Relaxed structures: Hf2ZrNbS8

One point defect at a time was put into Hf2ZrNbS8: S vacancy (site 1 of 8); S vacancy (site 5 of 8); S interstitial. The perfect cell has 24 atoms. Its lattice was held, and the atoms relaxed.

A neutral S vacancy (site 1 of 8) in Hf2ZrNbS8 (Pm), 24-atom cell, relaxed in r2SCAN+D3(BJ):
23
Lattice="-5.8552 3.5654 0.0048 5.8552 3.5654 -0.0048 0.0098 -3.5654 -12.4028" pbc="T T T"
Hf -0.196 -0.135 -12.15
Hf 5.659 0.135 -12.155
S -1.502 1.783 -11.315
S -1.665 -1.783 -11.22
S -4.414 -0.026 -10.332
S 1.441 0.026 -10.337
Nb 0.017 -1.783 -9.184
Nb 0.013 1.783 -9.224
S -1.476 0.003 -8.345
S -1.476 3.562 -8.345
S 1.62 1.783 -7.361
S -4.253 1.783 -7.321
Zr 0.093 0.032 -6.386
Zr 0.093 3.533 -6.386
S 4.361 1.783 -5.337
S -1.371 1.783 -5.166
S 1.501 -0.041 -4.111
S 1.501 3.606 -4.111
Hf -0.118 5.348 -3.427
Hf 0.082 1.783 -3.134
S 4.558 3.479 -2.014
S -1.297 3.652 -2.01
S 1.34 1.783 -0.873

A neutral S vacancy (site 1 of 8) in Hf2ZrNbS8 (Pm), 24-atom cell, relaxed in rVV10:
23
Lattice="-5.8494 3.6042 0.0031 5.8494 3.6042 -0.0031 0.0061 -3.6042 -12.5273" pbc="T T T"
Hf -0.2 -0.133 -12.279
Hf 5.649 0.133 -12.282
S -1.524 1.802 -11.43
S -1.687 -1.802 -11.333
S -4.39 -0.027 -10.439
S 1.46 0.027 -10.442
Nb 0.02 -1.802 -9.272
Nb 0.014 1.802 -9.317
S -1.5 0.001 -8.424
S -1.5 3.604 -8.424
S -4.229 1.802 -7.392
S 1.638 1.802 -7.425
Zr 0.09 0.035 -6.45
Zr 0.09 3.569 -6.45
S 4.337 1.802 -5.385
S -1.392 1.802 -5.221
S 1.523 -0.041 -4.153
S 1.523 3.645 -4.153
Hf -0.116 5.406 -3.458
Hf 0.085 1.802 -3.171
S 4.531 3.519 -2.036
S -1.319 3.689 -2.033
S 1.36 1.802 -0.888

A neutral S vacancy (site 5 of 8) in Hf2ZrNbS8 (Pm), 24-atom cell, relaxed in r2SCAN+D3(BJ):
23
Lattice="-5.8552 3.5654 0.0048 5.8552 3.5654 -0.0048 0.0098 -3.5654 -12.4028" pbc="T T T"
Hf 0.057 0.019 -12.332
Hf 0.057 3.546 -12.332
S -1.479 -1.783 -11.28
S -1.441 1.783 -11.338
S -4.385 0.034 -10.216
S 1.471 -0.034 -10.221
Nb 0.003 -1.783 -9.377
Nb -0.07 1.783 -9.234
S -1.496 -0.002 -8.361
S -1.496 3.568 -8.361
S 1.476 1.783 -7.282
Zr -0.073 0.035 -6.275
Zr -0.073 3.531 -6.275
S -1.508 1.783 -5.206
S 4.395 1.783 -5.15
S 1.461 -0.009 -4.209
S 1.461 3.574 -4.209
Hf 0.059 1.783 -3.062
Hf 0.02 5.348 -3.128
S -1.405 3.547 -2.031
S 4.45 3.584 -2.035
S 1.491 1.783 -1.008
S 1.485 5.348 -0.989

A neutral S vacancy (site 5 of 8) in Hf2ZrNbS8 (Pm), 24-atom cell, relaxed in rVV10:
23
Lattice="-5.8494 3.6042 0.0031 5.8494 3.6042 -0.0031 0.0061 -3.6042 -12.5273" pbc="T T T"
Hf 0.063 0.032 -12.455
Hf 0.063 3.572 -12.455
S -1.469 1.802 -11.458
S -1.512 -1.802 -11.421
S -4.363 0.034 -10.311
S 1.487 -0.034 -10.314
Nb -0.019 -1.802 -9.523
Nb -0.08 1.802 -9.322
S -1.512 -0.019 -8.442
S -1.512 3.624 -8.442
S 1.487 1.802 -7.343
Zr -0.092 0.062 -6.323
Zr -0.092 3.542 -6.323
S -1.54 1.802 -5.242
S 4.374 1.802 -5.208
S 1.482 -0.01 -4.258
S 1.482 3.614 -4.258
Hf 0.023 5.406 -3.168
Hf 0.082 1.802 -3.068
S -1.416 3.584 -2.053
S 4.433 3.624 -2.056
S 1.524 1.802 -1.012
S 1.517 5.406 -1.001

A neutral S interstitial in Hf2ZrNbS8 (Pm), 24-atom cell, relaxed in r2SCAN+D3(BJ):
25
Lattice="-5.8552 3.5654 0.0048 5.8552 3.5654 -0.0048 0.0098 -3.5654 -12.4028" pbc="T T T"
Hf -5.614 0.071 -12.348
S -1.198 -1.662 -11.395
S -1.198 1.805 -11.395
S 1.785 0.071 -10.573
S -4.338 0.071 -10.179
Nb 0.283 -1.404 -9.312
Nb 0.283 1.546 -9.312
S -1.355 0.071 -8.369
S 4.134 1.082 -8.404
S -1.721 2.626 -8.399
S -4.451 1.768 -7.221
S 1.404 1.94 -7.226
Zr -0.377 3.637 -6.431
Zr 0.003 0.071 -6.139
S -1.526 1.783 -5.109
S 4.329 1.925 -5.114
S 1.351 3.637 -4.318
S 1.527 0.071 -4.203
Hf 0.067 1.874 -3.118
Hf 0.067 5.399 -3.118
S -1.365 3.637 -2.063
S 4.538 3.637 -2.001
S 1.63 1.822 -1.145
S 1.63 5.451 -1.145
Hf 0.228 3.637 -0.086

A neutral S interstitial in Hf2ZrNbS8 (Pm), 24-atom cell, relaxed in rVV10:
25
Lattice="-5.8494 3.6042 0.0031 5.8494 3.6042 -0.0031 0.0061 -3.6042 -12.5273" pbc="T T T"
Hf -5.626 0.072 -12.482
S -1.225 -1.684 -11.507
S -1.225 1.828 -11.507
S 1.8 0.072 -10.691
S -4.314 0.072 -10.287
Nb 0.308 -1.424 -9.397
Nb 0.308 1.568 -9.397
S -1.366 0.072 -8.458
S 4.122 1.096 -8.493
S -1.728 2.653 -8.49
S -4.426 1.782 -7.283
S 1.423 1.967 -7.286
Zr -0.381 3.676 -6.492
Zr -0.001 0.072 -6.201
S -1.546 1.802 -5.165
S 4.304 1.946 -5.168
S 1.373 3.676 -4.353
S 1.543 0.072 -4.249
Hf 0.066 1.896 -3.149
Hf 0.066 5.456 -3.149
S -1.395 3.676 -2.094
S 4.506 3.676 -2.025
S 1.64 1.843 -1.154
S 1.64 5.51 -1.154
Hf 0.205 3.676 -0.084
